Relaxed structures: Ta2TiC3

In Ta2TiC3, one C atom in 12 (next to 3 Ta and 3 Ti) was replaced by B or N. All runs used one cell of 24 atoms, in which the atoms and the lattice relaxed.

B substituting for C (next to 3 Ta and 3 Ti) in Ta2TiC3 (P-3m1), 1 in 12, relaxed in PBE (VASP):
{"group": "P3m1", "cell": {"a": 6.295, "c": 7.684}, "sites": [["B", "1a", 0, 0, 0.6603], ["C", "1b", "1/3", "2/3", 0.3358], ["C", "1c", "2/3", "1/3", 0.0009], ["C", "3d", 0.0003, 0.5001, 0.6637], ["C", "3d", 0.1668, 0.3336, 0.0007], ["C", "3d", 0.3338, 0.1669, 0.3363], ["Ta", "1a", 0, 0, 0.1724], ["Ta", "1b", "1/3", "2/3", 0.8283], ["Ta", "3d", 0.3347, 0.1674, 0.8298], ["Ta", "3d", 0.5001, 0.0001, 0.1716], ["Ti", "1c", "2/3", "1/3", 0.5007], ["Ti", "3d", 0.1694, 0.3388, 0.4983]]}

N substituting for C (next to 3 Ta and 3 Ti) in Ta2TiC3 (P-3m1), 1 in 12, relaxed in PBE (VASP):
{"group": "P3m1", "cell": {"a": 6.274, "c": 7.651}, "sites": [["C", "1b", "1/3", "2/3", 0.3378], ["C", "1c", "2/3", "1/3", 0.9996], ["C", "3d", 0.1664, 0.3327, 0.9993], ["C", "3d", 0.3325, 0.1662, 0.3378], ["C", "3d", 0.5001, 0.0001, 0.6626], ["N", "1a", 0, 0, 0.665], ["Ta", "1a", 0, 0, 0.1711], ["Ta", "1b", "1/3", "2/3", 0.8285], ["Ta", "3d", 0.337, 0.1685, 0.8304], ["Ta", "3d", 0.5002, 0.0004, 0.1703], ["Ti", "1c", "2/3", "1/3", 0.5002], ["Ti", "3d", 0.1678, 0.3357, 0.4989]]}
